Relaxed structures: LiFeO3

One point defect at a time was put into LiFeO3: Li vacancy (site 2 of 2); O vacancy (site 6 of 6); Fe vacancy (site 2 of 2). The perfect cell has 30 atoms. Its lattice was held, and the atoms relaxed.

LiFeO3 (P1), spin-polarized, not the ground state, relaxed in r2SCAN:
30
Lattice="3.6214 -1.4816 4.8578 -3.4534 2.7151 4.663 -3.6204 -5.6758 4.687" pbc="T T T"
O -0.879 -0.899 1.522
Fe -1.798 0.317 2.522
Fe 0.604 -1.111 2.636
O -0.074 -2.484 3.644
O -0.361 0.098 3.649
O -2.376 1.712 3.571
O 2.071 -0.948 3.663
Li -3.61 -5.517 4.808
Li -1.141 -1.322 4.857
Li -3.461 -2.838 5.008
Li 1.311 -2.839 5.13
O -4.701 -3.986 6.233
O -4.421 -1.384 6.193
O -2.118 -5.58 6.266
O -2.03 -2.38 6.257
O 0.351 -1.385 6.315
O -2.232 0.209 6.282
O 0.071 -3.987 6.355
Fe -0.646 -5.359 7.331
Fe -5.319 -2.59 7.25
Fe -2.949 -1.163 7.258
Fe -0.547 -2.591 7.372
O -3.852 -2.428 8.277
O -1.225 -3.964 8.38
O 0.92 -2.429 8.398
O -1.512 -1.383 8.385
O 0.791 -5.579 8.458
Li -2.292 -2.803 9.593
Li -4.612 -4.319 9.744
O -3.181 -3.86 10.993

LiFeO3 (P1), spin-polarized, not the ground state, relaxed in PBEsol:
30
Lattice="3.5903 -1.4753 4.8389 -3.4745 2.7153 4.6862 -3.6439 -5.6677 4.7045" pbc="T T T"
O -0.893 -0.893 1.53
Fe -1.811 0.331 2.52
Fe 0.586 -1.093 2.645
O -0.087 -2.477 3.64
O 2.065 -0.938 3.648
O -2.385 1.714 3.583
O -0.366 0.108 3.653
Li -3.638 -5.541 4.804
Li -1.17 -1.349 4.843
Li -3.499 -2.869 5.051
Li 1.267 -2.868 5.147
O -4.462 -1.366 6.217
O -2.164 -5.557 6.274
O -4.734 -3.969 6.263
O -2.069 -2.369 6.273
O 0.304 -1.365 6.312
O -2.266 0.223 6.302
O 0.032 -3.969 6.359
Fe -0.688 -5.336 7.321
Fe -5.356 -2.57 7.293
Fe -2.987 -1.145 7.264
Fe -0.59 -2.569 7.388
O -3.877 -2.414 8.295
O -1.263 -3.953 8.383
O 0.889 -2.413 8.391
O -1.542 -1.368 8.396
O 0.757 -5.559 8.453
Li -2.346 -2.825 9.586
Li -4.675 -4.345 9.795
O -3.245 -3.845 11.016

LiFeO3 (P1), spin-polarized, not the ground state, relaxed in HSE06:
30
Lattice="3.5387 -1.471 4.814 -3.5669 2.7524 4.7816 -3.7183 -5.665 4.7703" pbc="T T T"
O -0.937 -0.826 1.552
Fe 0.563 -1.071 2.643
Fe -1.843 0.362 2.576
O -0.072 -2.46 3.649
O 2.043 -0.89 3.623
O -2.39 1.754 3.642
O -0.418 0.11 3.683
Li -3.711 -5.648 4.796
Li -1.242 -1.444 4.814
Li -3.603 -2.939 5.186
Li 1.185 -2.948 5.211
Li -1.133 1.265 5.204
O -2.274 -5.544 6.349
O -2.186 -2.287 6.34
O -4.592 -1.33 6.342
O -4.898 -3.903 6.383
O -0.11 -3.913 6.408
O 0.195 -1.34 6.367
O -2.429 0.301 6.401
Fe -0.774 -5.312 7.372
Fe -5.474 -2.523 7.407
Fe -0.686 -2.532 7.432
Fe -3.092 -1.099 7.365
O -1.321 -3.921 8.438
O 0.794 -2.351 8.412
O -3.993 -2.341 8.386
O 0.651 -5.564 8.479
O -1.667 -1.351 8.472
Li -2.491 -2.906 9.603
O -3.435 -3.748 11.129

A neutral Li vacancy (site 2 of 2) in LiFeO3 (P1), 30-atom cell, spin-polarized, not the ground state, relaxed in r2SCAN:
29
Lattice="3.6214 -1.4816 4.8578 -3.4534 2.7151 4.663 -3.6204 -5.6758 4.687" pbc="T T T"
O -0.843 -0.821 1.536
Fe -1.828 0.401 2.592
Fe 0.584 -1.087 2.657
O -2.774 -4.036 3.605
O -0.065 -2.495 3.627
O -0.359 0.107 3.649
O -2.328 1.735 3.621
O 2.076 -0.929 3.705
Li -1.868 -2.464 4.33
Li 1.519 -2.59 4.931
Li -3.532 -5.01 5.104
Li -0.933 1.114 5.185
O -2.001 -2.374 6.239
O -4.439 -1.312 6.222
O -2.086 -5.563 6.311
O -4.722 -3.963 6.272
O 0.446 -1.403 6.326
O -2.24 0.246 6.296
O 0.081 -3.991 6.366
Fe -5.275 -2.531 7.245
Fe -2.913 -1.162 7.204
Fe -0.638 -5.342 7.379
Fe -0.549 -2.597 7.356
O -1.258 -3.93 8.344
O -3.81 -2.412 8.258
O -1.479 -1.356 8.345
O 0.913 -2.394 8.396
Li -2.258 -2.74 9.632
O -3.163 -3.855 11.036

A neutral Li vacancy (site 2 of 2) in LiFeO3 (P1), 30-atom cell, spin-polarized, not the ground state, relaxed in PBEsol:
29
Lattice="3.5903 -1.4753 4.8389 -3.4745 2.7153 4.6862 -3.6439 -5.6677 4.7045" pbc="T T T"
O -0.852 -0.819 1.552
Fe -1.823 0.394 2.568
Fe 0.591 -1.064 2.682
O -2.777 -4.025 3.6
O -0.078 -2.476 3.631
O -0.338 0.131 3.643
O -2.333 1.749 3.62
O 2.083 -0.902 3.678
Li -1.88 -2.466 4.354
Li -3.601 -5.063 5.053
Li 1.369 -2.714 5.059
Li -0.93 1.012 5.224
O -4.475 -1.299 6.247
O -2.125 -5.537 6.312
O -4.745 -3.947 6.288
O -2.044 -2.348 6.262
O 0.36 -1.344 6.344
O -2.284 0.259 6.328
O 0.049 -3.946 6.354
Fe -2.972 -1.14 7.21
Fe -0.671 -5.293 7.34
Fe -5.322 -2.539 7.292
Fe -0.589 -2.535 7.38
O -1.278 -3.913 8.338
O -3.841 -2.389 8.28
O 0.894 -2.381 8.384
O -1.522 -1.343 8.374
Li -2.304 -2.806 9.607
O -3.221 -3.829 11.044

A neutral O vacancy (site 6 of 6) in LiFeO3 (P1), 30-atom cell, spin-polarized, not the ground state, relaxed in r2SCAN:
29
Lattice="3.6214 -1.4816 4.8578 -3.4534 2.7151 4.663 -3.6204 -5.6758 4.687" pbc="T T T"
O -0.901 -0.942 1.541
Fe -1.783 0.288 2.533
Fe 0.584 -1.108 2.654
O -2.405 1.686 3.532
O 2.086 -0.973 3.64
O -0.28 0.194 3.591
O -2.601 -0.993 3.674
O -0.127 -2.358 3.792
Li -3.634 -5.603 4.767
Li -3.608 -2.948 4.929
Li -0.972 -0.927 5.042
Li 1.259 -2.836 5.163
O -4.348 -1.523 6.103
O -2.121 -5.605 6.229
O -4.708 -4.032 6.21
O 0.03 -3.974 6.347
O -2.286 0.121 6.34
O 0.298 -1.45 6.378
Fe -5.349 -2.647 7.171
Fe -0.661 -5.41 7.287
Fe -3.102 -1.083 7.39
Fe -0.382 -2.651 7.544
O -3.888 -2.45 8.29
O -1.525 -1.482 8.304
O 0.784 -5.608 8.398
O -1.246 -4.003 8.36
Li -4.507 -3.954 9.5
Li -2.225 -2.787 9.602
O -3.185 -3.878 10.918

A neutral O vacancy (site 6 of 6) in LiFeO3 (P1), 30-atom cell, spin-polarized, not the ground state, relaxed in PBEsol:
29
Lattice="3.5903 -1.4753 4.8389 -3.4745 2.7153 4.6862 -3.6439 -5.6677 4.7045" pbc="T T T"
O -0.92 -0.947 1.537
Fe -1.803 0.3 2.532
Fe 0.589 -1.113 2.601
O -2.42 1.688 3.535
O 2.076 -0.99 3.601
O -0.311 0.161 3.587
O -0.106 -2.429 3.728
O -2.629 -0.947 3.678
Li -3.677 -5.636 4.757
Li -3.653 -2.986 4.964
Li -1.044 -0.856 5.081
Li 1.223 -2.847 5.183
O -2.168 -5.594 6.23
O -4.753 -4.016 6.234
O -4.348 -1.481 6.181
O -2.295 0.102 6.347
O -0.023 -3.941 6.376
O 0.235 -1.433 6.368
Fe -5.384 -2.62 7.221
Fe -0.706 -5.39 7.299
Fe -3.118 -1.077 7.435
Fe -0.446 -2.635 7.543
O -3.882 -2.466 8.296
O 0.748 -5.593 8.408
O -1.303 -3.978 8.365
O -1.58 -1.428 8.357
Li -4.532 -3.94 9.515
Li -2.263 -2.795 9.616
O -3.241 -3.857 10.959

A neutral Fe vacancy (site 2 of 2) in LiFeO3 (P1), 30-atom cell, spin-polarized, not the ground state, relaxed in PBEsol:
29
Lattice="3.5903 -1.4753 4.8389 -3.4745 2.7153 4.6862 -3.6439 -5.6677 4.7045" pbc="T T T"
Li -0.029 -0.006 0.07
O -0.956 -0.933 1.535
Fe -1.804 0.322 2.444
Fe 0.741 -1.08 2.682
O -0.225 -2.525 3.606
O -0.377 0.031 3.615
O -2.341 1.713 3.55
O -2.711 -4.2 3.745
O 1.889 -1.134 3.843
Li -1.218 -1.233 4.903
Li 1.227 -2.636 5.027
Li -3.534 -2.945 5.074
O -2.248 -5.758 6.241
O 0.077 -3.832 6.185
O -4.699 -4.014 6.278
O -2.031 -2.353 6.306
O -4.462 -1.457 6.273
O 0.282 -1.295 6.337
O -2.373 0.198 6.358
Fe -0.533 -2.797 7.275
Fe -2.996 -1.195 7.412
O -3.847 -2.489 8.306
O 0.836 -2.382 8.33
O -1.19 -3.766 8.439
O -1.561 -1.294 8.403
Li -4.481 -4.033 9.586
Li -2.258 -2.595 9.731
O -3.104 -3.959 10.939
Fe -1.951 -3.941 12.125

A neutral Fe vacancy (site 2 of 2) in LiFeO3 (P1), 30-atom cell, spin-polarized, not the ground state, relaxed in HSE06 (doubtful):
29
Lattice="3.5387 -1.471 4.814 -3.5669 2.7524 4.7816 -3.7183 -5.665 4.7703" pbc="T T T"
O -0.909 -0.857 1.514
Fe -1.791 0.399 2.465
Fe 0.596 -1.067 2.745
O -0.194 -2.522 3.61
O -2.685 -0.99 3.575
O -2.391 1.689 3.641
O -2.734 -4.203 3.727
O -0.395 0.117 3.66
O 1.869 -1.083 3.767
Li -1.178 -1.354 4.917
Li 1.177 -2.619 5.048
Li -3.622 -2.985 5.115
O -2.463 -5.627 6.29
O -0.054 -3.801 6.304
O -2.192 -2.366 6.341
O -4.574 -1.363 6.398
O 0.204 -1.287 6.372
O -2.342 0.222 6.401
Fe -0.697 -2.663 7.297
Fe -5.543 -2.493 7.48
Fe -3.127 -1.224 7.481
O -3.937 -2.424 8.436
O -1.384 -3.715 8.537
O -1.647 -1.352 8.476
Li -0.101 1.266 9.47
Li -4.8 -4.165 9.852
Li -2.535 -2.471 9.957
O -3.321 -3.956 11.057
O -1.353 -5.425 11.152
